Relaxed structures: Hf2VCN2

Films of Hf2VCN2 with (010) faces were cut to different thicknesses. Each has the bulk's composition, and bare surfaces. Indices refer to the conventional cell of the ordered crystal (Imm2). The in-plane lattice was held at the bulk's, and all atoms relaxed.

The (010) surface of Hf2VCN2 (Imm2), 4.4 Å film, not the ground state, relaxed in PBEsol (VASP) (doubtful):
12
Lattice="9.3307 0 0 0 3.119 0 0 0 15.2167" pbc="T T F"
N 6.258 0 6.375
C 2.981 0 6.496
Hf 4.602 1.56 6.506
Hf 7.828 1.56 6.535
N 0.051 0 6.586
V 1.607 1.56 6.787
V 6.272 0 8.43
N 4.717 1.56 8.631
Hf 3.162 0 8.682
Hf 9.267 0 8.711
C 7.647 1.56 8.72
N 1.593 1.56 8.842

The (010) surface of Hf2VCN2 (Imm2), 6.6 Å film, spin-polarized, relaxed in PBEsol (VASP):
18
Lattice="9.3307 0 0 0 3.119 0 0 0 17.4333" pbc="T T F"
C 3.002 0 6.448
N 6.25 0 6.431
N 0.013 0 6.482
Hf 4.636 1.56 6.594
Hf 7.807 1.56 6.567
V 1.613 1.56 6.778
Hf 3.101 0 8.717
V 6.278 0 8.717
Hf 9.318 0 8.717
N 1.564 1.56 8.717
N 4.698 1.56 8.717
C 7.71 1.56 8.717
V 1.613 1.56 10.655
Hf 4.636 1.56 10.84
Hf 7.807 1.56 10.866
N 0.013 0 10.952
C 3.002 0 10.985
N 6.25 0 11.002

The (010) surface of Hf2VCN2 (Imm2), 8.9 Å film, not the ground state, relaxed in PBEsol (VASP) (doubtful):
24
Lattice="9.3307 0 0 0 3.119 0 0 0 19.65" pbc="T T F"
N 0.016 0 6.537
C 2.994 0 6.471
N 6.254 0 6.454
Hf 4.624 1.56 6.585
Hf 7.816 1.56 6.55
V 1.627 1.56 6.807
N 4.693 1.56 8.655
C 7.705 1.56 8.664
Hf 3.08 0 8.754
V 6.306 0 8.847
Hf 9.315 0 8.776
N 1.555 1.56 8.762
V 1.64 1.56 10.803
N 6.22 0 10.888
Hf 4.649 1.56 10.874
Hf 7.746 1.56 10.896
N 0.027 0 10.995
C 3.04 0 10.986
V 6.293 0 12.843
Hf 3.15 0 13.1
Hf 9.289 0 13.065
N 4.682 1.56 13.113
N 1.588 1.56 13.196
C 7.66 1.56 13.179
